Trigonal PtPdSi4 from first principles

PtPdSi4 was derived from PtPdNi4 (R-3m; itself made from PtAl2 by substitution) by replacing Ni by Si.

The geometry is from PBE (Quantum ESPRESSO, 45 Ry cutoff) under symmetry constraints. Values from the machine-learned potential PET-OMat-S follow a separate relaxation.

Computing times, on virtual CPUs of a shared server
Method | k-points | One run
PBE (Quantum ESPRESSO) | 9×9×9 | 94 s on 6 CPUs
PET-OMat-S | n/a | under 1 s on 1 CPU
One run is the wall time to compute the 6-atom cell from scratch, at fixed geometry with those k-points, plus any analysis of its bands, orbitals and charges, which differs between methods.

The density of states is a broadened average over interpolated bands, and can be 20% or more from the value at the Fermi level itself.

Property | PBE | PET-OMat-S
Formation energy (eV/atom) | −0.127 | −0.177
Volume per atom (Å³) | 15.61 | 15.51
Bulk modulus (GPa) | n/a | 139
Density of states at E_F (states/eV per atom) | 0.46 | n/a

It has no band gap in PBE.

At 0 K, PET-OMat-S finds no imaginary vibration in a supercell of 48 atoms.

data_PtPdSi4
_symmetry_space_group_name_H-M 'R-3m'
_symmetry_Int_Tables_number 166
_cell_length_a 4.358
_cell_length_b 4.358
_cell_length_c 17.08
_cell_angle_alpha 90
_cell_angle_beta 90
_cell_angle_gamma 120
loop_
_atom_site_label
_atom_site_fract_x
_atom_site_fract_y
_atom_site_fract_z
Si1 0 0 0.3527
Si2 0 0 0.2055
Pd1 0 0 0
Pt1 0 0 0.5